Relaxed structures: MgCo6Zn6

In MgCo6Zn6, one Co atom in 12 (site 1 of 2) was replaced by Rh or Au. All runs used one cell of 26 atoms, in which the atoms and the lattice relaxed.

MgCo6Zn6 (C2/m), spin-polarized, relaxed in PBEsol:
{"group": "C2/m", "cell": {"a": 9.606, "b": 8.302, "c": 4.81, "beta": 120.0}, "sites": [["Co", "4e", 0.25, 0.25, 0], ["Co", "4f", 0.25, 0.25, 0.5], ["Co", "4i", 0.2395, 0, 0.7395], ["Mg", "2a", 0, 0, 0], ["Zn", "4g", 0, 0.3442, 0], ["Zn", "4h", 0, 0.1863, 0.5], ["Zn", "4i", 0.1713, 0.5, 0.6714]]}

Rh substituting for Co (site 1 of 2) in MgCo6Zn6 (C2/m), 1 in 12, spin-polarized, relaxed in PBEsol:
26
Lattice="2.3974 4.159 -4.2199 2.3974 4.159 4.2199 7.2057 -4.1667 -4.2199" pbc="T T T"
Zn 7.198 -1.404 -4.22
Zn 7.183 1.434 -4.22
Co 4.797 2.139 -4.22
Rh 9.607 2.23 -4.22
Zn 4.753 -0.022 -2.919
Zn 4.808 4.148 -2.716
Zn 9.588 4.153 -2.54
Co 5.992 -2.099 -2.182
Co 3.611 2.073 -2.106
Co 5.981 2.064 -2.115
Co 6.008 6.232 -2.114
Co 8.378 6.223 -2.105
Co 1.219 2.073 -2.031
Co 8.389 2.06 -2.038
Zn 7.19 -0.006 -1.68
Zn 2.411 -0.011 -1.504
Zn 7.151 4.137 -1.301
Zn 2.444 4.165 -1.317
Mg 4.872 0.006 0
Mg 9.529 0.024 0
Co 7.181 1.942 0
Co 2.422 2.005 0
Zn 4.809 2.73 0
Zn 4.816 5.604 0
Zn 2.444 4.165 1.317
Co 1.219 2.073 2.031

Au substituting for Co (site 1 of 2) in MgCo6Zn6 (C2/m), 1 in 12, spin-polarized, relaxed in PBEsol:
26
Lattice="2.4149 4.1677 -4.2241 2.4149 4.1677 4.2241 7.258 -4.1753 -4.2241" pbc="T T T"
Mg 7.193 -4.063 -4.224
Zn 7.257 -1.35 -4.224
Zn 7.203 1.481 -4.224
Co 4.825 2.134 -4.224
Au 9.677 2.318 -4.224
Zn 4.775 -0.044 -2.915
Zn 4.849 4.14 -2.712
Zn 9.653 4.152 -2.401
Co 6.041 -2.135 -2.239
Co 3.645 2.054 -2.106
Co 6.012 2.054 -2.112
Co 6.06 6.222 -2.118
Co 8.427 6.222 -2.113
Co 1.224 2.038 -1.985
Co 8.456 2.033 -1.985
Zn 7.238 -0.015 -1.823
Zn 2.434 -0.028 -1.512
Zn 2.476 4.146 -1.368
Zn 7.19 4.123 -1.309
Mg 4.905 0.089 0
Co 7.228 1.915 0
Co 2.446 2.015 0
Zn 4.842 2.778 0
Zn 4.876 5.629 0
Zn 2.476 4.146 1.368
Co 1.224 2.038 1.985
